Relaxed structures: MoIrAl

Films of MoIrAl were cut with (001) or (100) faces. Each has the bulk's composition, and bare surfaces. Indices refer to the conventional cell of the ordered crystal (Imma). On the hexagonal axes of the simpler crystal in which Al and Ir aren't told apart, (001) is of the type {10-10} and (100) is of the type {11-20}. The in-plane lattice was held at the bulk's, and all atoms relaxed.

MoIrAl (Imma), relaxed in PBEsol (our DFT code):
{"group": "Imma", "cell": {"a": 4.575, "b": 5.094, "c": 7.467}, "sites": [["Al", "4e", 0, 0.25, 0.6623], ["Ir", "4e", 0, 0.25, 0.3324], ["Mo", "4a", 0, 0, 0]]}

MoIrAl (Imma), relaxed in GAM (VASP):
{"group": "Imma", "cell": {"a": 4.563, "b": 5.17, "c": 7.483}, "sites": [["Al", "4e", 0, 0.25, 0.6681], ["Ir", "4e", 0, 0.25, 0.3367], ["Mo", "4a", 0, 0, 0]]}

MoIrAl (Imma), relaxed in r2SCAN+SOC (our DFT code):
{"group": "Imma", "cell": {"a": 4.586, "b": 5.12, "c": 7.491}, "sites": [["Al", "4e", 0, 0.25, 0.6624], ["Ir", "4e", 0, 0.25, 0.3328], ["Mo", "4a", 0, 0, 0]]}

The (001) surface of MoIrAl (Imma), 11.2 Å film, relaxed in r2SCAN (our DFT code):
18
Lattice="5.1059 0 0 0 4.5985 0 0 0 22.9684" pbc="T T F"
Al 1.276 1.15 6.388
Ir 3.829 1.15 6.681
Mo 2.644 3.449 7.794
Mo 5.015 3.449 7.794
Ir 1.276 1.15 8.916
Al 3.829 1.15 9.046
Ir 1.276 3.449 10.158
Al 3.829 3.449 10.347
Mo 0 1.15 11.484
Mo 2.553 1.15 11.484
Al 1.276 3.449 12.621
Ir 3.829 3.449 12.811
Al 1.276 1.15 13.922
Ir 3.829 1.15 14.053
Mo 0.091 3.449 15.174
Mo 2.462 3.449 15.174
Ir 1.276 1.15 16.287
Al 3.829 1.15 16.581

The (001) surface of MoIrAl (Imma), 11.2 Å film, relaxed in PBEsol (our DFT code):
18
Lattice="5.0938 0 0 0 4.5748 0 0 0 22.9684" pbc="T T F"
Al 1.273 1.144 6.397
Ir 3.82 1.144 6.693
Mo 2.629 3.431 7.806
Mo 5.011 3.431 7.806
Ir 1.273 1.144 8.93
Al 3.82 1.144 9.053
Ir 1.273 3.431 10.162
Al 3.82 3.431 10.347
Mo 0 1.144 11.484
Mo 2.547 1.144 11.484
Al 1.273 3.431 12.621
Ir 3.82 3.431 12.807
Al 1.273 1.144 13.915
Ir 3.82 1.144 14.038
Mo 0.082 3.431 15.162
Mo 2.465 3.431 15.162
Ir 1.273 1.144 16.275
Al 3.82 1.144 16.572

The (001) surface of MoIrAl (Imma), 11.2 Å film, relaxed in GAM (VASP):
18
Lattice="5.1696 0 0 0 4.563 0 0 0 22.9684" pbc="T T F"
Al 1.292 1.141 6.417
Ir 3.877 1.141 6.614
Mo 2.619 3.422 7.784
Mo 5.136 3.422 7.784
Ir 1.292 1.141 8.939
Al 3.877 1.141 9.022
Ir 1.292 3.422 10.218
Al 3.877 3.422 10.264
Mo 0 1.141 11.484
Mo 2.585 1.141 11.484
Al 1.292 3.422 12.704
Ir 3.877 3.422 12.75
Al 1.292 1.141 13.946
Ir 3.877 1.141 14.029
Mo 0.034 3.422 15.185
Mo 2.551 3.422 15.185
Ir 1.292 1.141 16.354
Al 3.877 1.141 16.552

The (001) surface of MoIrAl (Imma), 11.2 Å film, relaxed in r2SCAN+SOC (our DFT code):
18
Lattice="5.1198 0 0 0 4.5864 0 0 0 22.9684" pbc="T T F"
Al 1.28 1.147 6.392
Ir 3.84 1.147 6.67
Mo 2.647 3.44 7.79
Mo 5.032 3.44 7.79
Ir 1.28 1.147 8.92
Al 3.84 1.147 9.042
Ir 1.28 3.44 10.156
Al 3.84 3.44 10.346
Mo 0 1.147 11.484
Mo 2.56 1.147 11.484
Al 1.28 3.44 12.622
Ir 3.84 3.44 12.813
Al 1.28 1.147 13.926
Ir 3.84 1.147 14.048
Mo 0.088 3.44 15.178
Mo 2.472 3.44 15.178
Ir 1.28 1.147 16.298
Al 3.84 1.147 16.576

The (100) surface of MoIrAl (Imma), 13.7 Å film, relaxed in r2SCAN (our DFT code):
36
Lattice="5.1059 0 0 0 7.4886 0 0 0 24.4343" pbc="T T F"
Al 3.829 2.435 6.141
Al 1.276 5.054 6.141
Ir 1.276 2.535 6.509
Ir 3.829 4.953 6.509
Mo 0 0 6.689
Mo 2.553 0 6.689
Mo 0 3.744 8.748
Mo 2.553 3.744 8.748
Al 3.829 1.239 8.76
Ir 1.276 1.284 8.783
Al 1.276 6.249 8.76
Ir 3.829 6.204 8.783
Mo 0 0 11.039
Mo 2.553 0 11.039
Ir 1.276 2.513 11.085
Al 3.829 2.522 11.066
Al 1.276 4.966 11.066
Ir 3.829 4.976 11.085
Ir 1.276 1.232 13.349
Ir 3.829 6.257 13.349
Al 3.829 1.222 13.368
Mo 0 3.744 13.395
Mo 2.553 3.744 13.395
Al 1.276 6.267 13.368
Mo 0 0 15.686
Mo 2.553 0 15.686
Ir 1.276 2.46 15.651
Al 3.829 2.505 15.674
Al 1.276 4.983 15.674
Ir 3.829 5.029 15.651
Mo 0 3.744 17.746
Mo 2.553 3.744 17.746
Ir 1.276 1.209 17.925
Ir 3.829 6.28 17.925
Al 3.829 1.31 18.293
Al 1.276 6.179 18.293

The (100) surface of MoIrAl (Imma), 13.7 Å film, relaxed in PBEsol (our DFT code):
36
Lattice="5.0938 0 0 0 7.4677 0 0 0 24.4343" pbc="T T F"
Al 3.82 2.433 6.149
Al 1.273 5.035 6.149
Ir 1.273 2.514 6.541
Ir 3.82 4.954 6.541
Mo 0 0 6.716
Mo 2.547 0 6.716
Al 3.82 1.242 8.768
Ir 1.273 1.282 8.804
Mo 0 3.734 8.765
Mo 2.547 3.734 8.765
Al 1.273 6.225 8.768
Ir 3.82 6.186 8.804
Mo 0 0 11.045
Mo 2.547 0 11.045
Ir 1.273 2.499 11.091
Al 3.82 2.516 11.069
Al 1.273 4.952 11.069
Ir 3.82 4.969 11.091
Ir 1.273 1.235 13.343
Ir 3.82 6.233 13.343
Al 3.82 1.218 13.365
Mo 0 3.734 13.389
Mo 2.547 3.734 13.389
Al 1.273 6.25 13.365
Ir 1.273 2.452 15.63
Ir 3.82 5.015 15.63
Mo 0 0 15.67
Mo 2.547 0 15.67
Al 3.82 2.492 15.667
Al 1.273 4.976 15.667
Mo 0 3.734 17.719
Mo 2.547 3.734 17.719
Ir 1.273 1.22 17.893
Ir 3.82 6.248 17.893
Al 3.82 1.301 18.286
Al 1.273 6.166 18.286

The (100) surface of MoIrAl (Imma), 13.7 Å film, relaxed in GAM (VASP):
36
Lattice="5.1696 0 0 0 7.4834 0 0 0 24.4343" pbc="T T F"
Al 3.877 2.423 6.388
Al 1.292 5.06 6.388
Ir 1.292 2.521 6.507
Ir 3.877 4.962 6.507
Mo 0 0 6.725
Mo 2.585 0 6.725
Ir 1.292 1.271 8.806
Al 3.877 1.256 8.803
Mo 0 3.742 8.768
Mo 2.585 3.742 8.768
Al 1.292 6.227 8.803
Ir 3.877 6.212 8.806
Mo 0 0 11.047
Mo 2.585 0 11.047
Ir 1.292 2.535 11.092
Al 3.877 2.481 11.076
Ir 3.877 4.948 11.092
Al 1.292 5.003 11.076
Ir 1.292 1.206 13.342
Ir 3.877 6.277 13.342
Al 3.877 1.261 13.358
Mo 0 3.742 13.387
Mo 2.585 3.742 13.387
Al 1.292 6.222 13.358
Ir 1.292 2.471 15.628
Al 3.877 2.486 15.631
Al 1.292 4.998 15.631
Ir 3.877 5.013 15.628
Mo 0 0 15.666
Mo 2.585 0 15.666
Mo 0 3.742 17.709
Mo 2.585 3.742 17.709
Ir 1.292 1.221 17.927
Ir 3.877 6.263 17.927
Al 3.877 1.319 18.046
Al 1.292 6.165 18.046

The (100) surface of MoIrAl (Imma), 13.7 Å film, relaxed in r2SCAN+SOC (our DFT code):
36
Lattice="5.1198 0 0 0 7.4913 0 0 0 24.4343" pbc="T T F"
Al 3.84 2.439 6.161
Al 1.28 5.052 6.161
Ir 1.28 2.526 6.518
Ir 3.84 4.965 6.518
Mo 0 0 6.699
Mo 2.56 0 6.699
Al 3.84 1.24 8.768
Ir 1.28 1.286 8.792
Mo 0 3.746 8.753
Mo 2.56 3.746 8.753
Ir 3.84 6.205 8.792
Al 1.28 6.252 8.768
Mo 0 0 11.044
Mo 2.56 0 11.044
Ir 1.28 2.509 11.087
Al 3.84 2.525 11.069
Al 1.28 4.966 11.069
Ir 3.84 4.982 11.087
Ir 1.28 1.237 13.347
Ir 3.84 6.255 13.347
Al 3.84 1.221 13.366
Mo 0 3.746 13.39
Mo 2.56 3.746 13.39
Al 1.28 6.27 13.366
Ir 1.28 2.459 15.642
Ir 3.84 5.032 15.642
Mo 0 0 15.682
Mo 2.56 0 15.682
Al 3.84 2.506 15.667
Al 1.28 4.985 15.667
Mo 0 3.746 17.735
Mo 2.56 3.746 17.735
Ir 1.28 1.219 17.916
Ir 3.84 6.272 17.916
Al 3.84 1.307 18.274
Al 1.28 6.185 18.274
